Relaxed structures from a DFT study of InGaZnO4 (R3m) with F on 6.25% of the O sites (3.1×10²¹ cm⁻³); crystal with Ga and Zn in separate layers, periodic array of neutral dopants, site beside 1 Ga and 3 Zn, at the undoped r2SCAN lattice

They can include metastable forms, forms that only their symmetry keeps from distorting, and reference structures, such as a clean host or a free molecule. Many lattices were held, and may come from another functional.

A doped cell (Ga4In4Zn4O15F), relaxed in r2SCAN on the undoped crystal's lattice:
{"group": "R3m", "cell": {"a": 6.621, "c": 25.765}, "sites": [["F", "3a", 0, 0, 0.1524], ["Ga", "3a", 0, 0, 0.0611], ["Ga", "9b", 0.0005, 0.5002, 0.0683], ["In", "3a", 0, 0, 0.2857], ["In", "9b", 0.003, 0.5015, 0.2824], ["O", "3a", 0, 0, 0.4027], ["O", "3a", 0, 0, 0.5755], ["O", "3a", 0, 0, 0.9889], ["O", "9b", 0.0022, 0.5011, 0.1452], ["O", "9b", 0.1687, 0.3373, 0.9095], ["O", "9b", 0.1693, 0.3386, 0.3266], ["O", "9b", 0.1721, 0.3442, 0.7401], ["Zn", "3a", 0, 0, 0.4997], ["Zn", "9b", 0.0213, 0.5106, 0.5012]]}

A doped cell (Ga4In4Zn4O15F), relaxed in r2SCAN on the undoped crystal's lattice:
{"group": "R3m", "cell": {"a": 6.621, "c": 25.765}, "sites": [["F", "3a", 0, 0, 0.9935], ["Ga", "3a", 0, 0, 0.0776], ["Ga", "9b", 0.1674, 0.3348, 0.4013], ["In", "3a", 0, 0, 0.2855], ["In", "9b", 0.0103, 0.5051, 0.2819], ["O", "3a", 0, 0, 0.1512], ["O", "3a", 0, 0, 0.4021], ["O", "3a", 0, 0, 0.5729], ["O", "9b", 0.0055, 0.5027, 0.5784], ["O", "9b", 0.1686, 0.3372, 0.4777], ["O", "9b", 0.169, 0.3379, 0.3255], ["O", "9b", 0.171, 0.3419, 0.7346], ["Zn", "3a", 0, 0, 0.4966], ["Zn", "9b", 0.0067, 0.5034, 0.5021]]}
